Cu2Ga2Se3Te (R3m)

This crystal was built from In2Ga2Se3Te (R3m; itself made from InSe by substitution) by replacing In by Cu.

Method
The geometry is from PBE+D3(BJ) (420 eV cutoff) under symmetry constraints.

Computing times, on virtual CPUs of a shared Intel Xeon (Granite Rapids) server
Method | k-points | One run
PBE+D3(BJ) | 11×11×11 | 2.5 min on 4 CPUs
r2SCAN+D3(BJ) | 11×11×11 | 3.1 min on 2 CPUs
One run is the wall time to compute the 8-atom cell from scratch, at fixed geometry with those k-points, plus any analysis of its bands, orbitals and charges, which differs between methods.

An atom moved by 0.8 Å as the cell relaxed, so its bonds may not be those that it was built with. A machine-learned potential finds that this structure, once disturbed, distorts and gains at least 153 meV per atom. The density of states is a broadened average over interpolated bands, and can be 20% or more from the value at the Fermi level itself.

Structure
data_Cu2Ga2Se3Te
_symmetry_space_group_name_H-M 'R3m'
_symmetry_Int_Tables_number 160
_cell_length_a 3.872
_cell_length_b 3.872
_cell_length_c 41.534
_cell_angle_alpha 90
_cell_angle_beta 90
_cell_angle_gamma 120
loop_
_atom_site_label
_atom_site_fract_x
_atom_site_fract_y
_atom_site_fract_z
Ga1 0 0 0.06
Ga2 0 0 0.5457
Se1 0 0 0.4225
Se2 0 0 0.8275
Se3 0 0 0.9091
Cu1 0 0 0.0032
Cu2 0 0 0.4811
Te1 0 0 0.3088

Properties
Property | PBE+D3(BJ)
Formation energy (eV/atom) | −0.103
Volume per atom (Å³) | 22.47
Density of states at E_F (states/eV per atom) | 0.46

It has no band gap in PBE+D3(BJ), and the states at the Fermi level are mainly Se p and Te p.